Relaxed structures: ZnGeP2

In ZnGeP2, one Ge atom in 16 was replaced by Sn or Bi. All runs used one cell of 64 atoms, in which the atoms and the lattice relaxed.

Sn substituting for Ge in ZnGeP2 (I-42d), 1 in 16, relaxed in r2SCAN:
{"group": "I-4", "cell": {"a": 10.92, "c": 21.535}, "sites": [["Ge", "2d", 0, 0.5, 0.75], ["Ge", "4e", 0, 0, 0.2499], ["Ge", "8g", 0.0003, 0.7497, 0.8751], ["Ge", "8g", 0.0012, 0.2471, 0.3763], ["Ge", "8g", 0.2494, 0.7498, 0.4998], ["P", "8g", 0.1218, 0.3758, 0.8125], ["P", "8g", 0.1224, 0.8749, 0.3125], ["P", "8g", 0.1229, 0.8752, 0.8128], ["P", "8g", 0.1234, 0.1283, 0.9383], ["P", "8g", 0.1243, 0.6276, 0.4373], ["P", "8g", 0.1249, 0.8739, 0.5617], ["P", "8g", 0.1252, 0.6272, 0.9376], ["P", "8g", 0.1305, 0.3673, 0.3165], ["Sn", "2c", 0, 0.5, 0.25], ["Zn", "2a", 0, 0, 0], ["Zn", "2b", 0, 0, 0.5], ["Zn", "4f", 0, 0.5, 0], ["Zn", "8g", 0.0001, 0.7523, 0.1233], ["Zn", "8g", 0.0004, 0.2504, 0.6252], ["Zn", "8g", 0.2475, 0.748, 0.7502]]}

Sn substituting for Ge in ZnGeP2 (I-42d), 1 in 16, relaxed in PBEsol:
{"group": "I-4", "cell": {"a": 10.874, "c": 21.487}, "sites": [["Ge", "2b", 0, 0, 0.5], ["Ge", "4f", 0, 0.5, 0.5001], ["Ge", "8g", 0.0002, 0.2497, 0.6251], ["Ge", "8g", 0.0011, 0.7472, 0.1262], ["Ge", "8g", 0.2494, 0.2498, 0.2498], ["P", "8g", 0.1231, 0.8758, 0.5625], ["P", "8g", 0.1234, 0.6271, 0.6883], ["P", "8g", 0.1236, 0.3749, 0.0625], ["P", "8g", 0.1237, 0.3739, 0.3118], ["P", "8g", 0.1241, 0.3752, 0.5628], ["P", "8g", 0.1243, 0.1264, 0.1874], ["P", "8g", 0.1252, 0.126, 0.6876], ["P", "8g", 0.1319, 0.8674, 0.0665], ["Sn", "2a", 0, 0, 0], ["Zn", "2c", 0, 0.5, 0.25], ["Zn", "2d", 0, 0.5, 0.75], ["Zn", "4e", 0, 0, 0.25], ["Zn", "8g", 0.0001, 0.7476, 0.8733], ["Zn", "8g", 0.0004, 0.7504, 0.3753], ["Zn", "8g", 0.2475, 0.2481, 0.5004]]}

Sn substituting for Ge in ZnGeP2 (I-42d), 1 in 16, relaxed in r2SCAN+SOC:
{"group": "I-4", "cell": {"a": 10.919, "c": 21.534}, "sites": [["Ge", "2d", 0, 0.5, 0.75], ["Ge", "4e", 0, 0, 0.2499], ["Ge", "8g", 0.0003, 0.7497, 0.8751], ["Ge", "8g", 0.0012, 0.2471, 0.3763], ["Ge", "8g", 0.2494, 0.7498, 0.4998], ["P", "8g", 0.1218, 0.3758, 0.8125], ["P", "8g", 0.1224, 0.8749, 0.3125], ["P", "8g", 0.1229, 0.8752, 0.8128], ["P", "8g", 0.1234, 0.1283, 0.9383], ["P", "8g", 0.1243, 0.6276, 0.4373], ["P", "8g", 0.1249, 0.8739, 0.5617], ["P", "8g", 0.1252, 0.6272, 0.9376], ["P", "8g", 0.1305, 0.3673, 0.3165], ["Sn", "2c", 0, 0.5, 0.25], ["Zn", "2a", 0, 0, 0], ["Zn", "2b", 0, 0, 0.5], ["Zn", "4f", 0, 0.5, 0], ["Zn", "8g", 0.0001, 0.7523, 0.1233], ["Zn", "8g", 0.0004, 0.2504, 0.6252], ["Zn", "8g", 0.2475, 0.7481, 0.7502]]}

Bi substituting for Ge in ZnGeP2 (I-42d), 1 in 16, relaxed in r2SCAN:
{"group": "I-4", "cell": {"a": 10.939, "c": 21.606}, "sites": [["Bi", "2a", 0, 0, 0], ["Ge", "2b", 0, 0, 0.5], ["Ge", "4f", 0, 0.5, 0.5002], ["Ge", "8g", 0.0001, 0.7504, 0.6251], ["Ge", "8g", 0.0026, 0.7446, 0.1273], ["Ge", "8g", 0.2489, 0.2497, 0.2495], ["P", "8g", 0.1214, 0.8763, 0.5625], ["P", "8g", 0.1219, 0.3748, 0.0626], ["P", "8g", 0.1225, 0.629, 0.689], ["P", "8g", 0.1227, 0.3754, 0.5631], ["P", "8g", 0.1228, 0.3728, 0.311], ["P", "8g", 0.1234, 0.1282, 0.1872], ["P", "8g", 0.1251, 0.1274, 0.6875], ["P", "8g", 0.1387, 0.8596, 0.0703], ["Zn", "2c", 0, 0.5, 0.25], ["Zn", "2d", 0, 0.5, 0.75], ["Zn", "4e", 0, 0, 0.2501], ["Zn", "8g", 0.0004, 0.7462, 0.872], ["Zn", "8g", 0.0008, 0.7508, 0.3754], ["Zn", "8g", 0.2456, 0.2467, 0.5008]]}

Bi substituting for Ge in ZnGeP2 (I-42d), 1 in 16, relaxed in PBEsol:
{"group": "I-4", "cell": {"a": 10.892, "c": 21.55}, "sites": [["Bi", "2a", 0, 0, 0], ["Ge", "2b", 0, 0, 0.5], ["Ge", "4f", 0, 0.5, 0.5002], ["Ge", "8g", 0.0003, 0.7505, 0.6251], ["Ge", "8g", 0.0026, 0.7448, 0.1272], ["Ge", "8g", 0.249, 0.2498, 0.2495], ["P", "8g", 0.1217, 0.3728, 0.3111], ["P", "8g", 0.1226, 0.6277, 0.689], ["P", "8g", 0.1229, 0.8762, 0.5625], ["P", "8g", 0.1231, 0.3749, 0.0626], ["P", "8g", 0.1234, 0.1269, 0.1873], ["P", "8g", 0.1238, 0.3754, 0.5632], ["P", "8g", 0.125, 0.1261, 0.6875], ["P", "8g", 0.1401, 0.8598, 0.0701], ["Zn", "2c", 0, 0.5, 0.25], ["Zn", "2d", 0, 0.5, 0.75], ["Zn", "4e", 0, 0, 0.2501], ["Zn", "8g", 0.0007, 0.7508, 0.3754], ["Zn", "8g", 0.0008, 0.7463, 0.872], ["Zn", "8g", 0.2457, 0.2467, 0.5011]]}

Bi substituting for Ge in ZnGeP2 (I-42d), 1 in 16, relaxed in r2SCAN+SOC:
{"group": "I-4", "cell": {"a": 10.939, "c": 21.605}, "sites": [["Bi", "2c", 0, 0.5, 0.25], ["Ge", "2d", 0, 0.5, 0.75], ["Ge", "4e", 0, 0, 0.2498], ["Ge", "8g", 0.0001, 0.2505, 0.8751], ["Ge", "8g", 0.0027, 0.2446, 0.3772], ["Ge", "8g", 0.2489, 0.7497, 0.4995], ["P", "8g", 0.1214, 0.3763, 0.8125], ["P", "8g", 0.1219, 0.8748, 0.3126], ["P", "8g", 0.1224, 0.129, 0.939], ["P", "8g", 0.1227, 0.8754, 0.8131], ["P", "8g", 0.1228, 0.8728, 0.561], ["P", "8g", 0.1234, 0.6282, 0.4372], ["P", "8g", 0.1251, 0.6274, 0.9375], ["P", "8g", 0.139, 0.3594, 0.3204], ["Zn", "2a", 0, 0, 0], ["Zn", "2b", 0, 0, 0.5], ["Zn", "4f", 0, 0.5, 0.5001], ["Zn", "8g", 0.0004, 0.2463, 0.122], ["Zn", "8g", 0.0008, 0.2508, 0.6254], ["Zn", "8g", 0.2456, 0.7468, 0.7508]]}
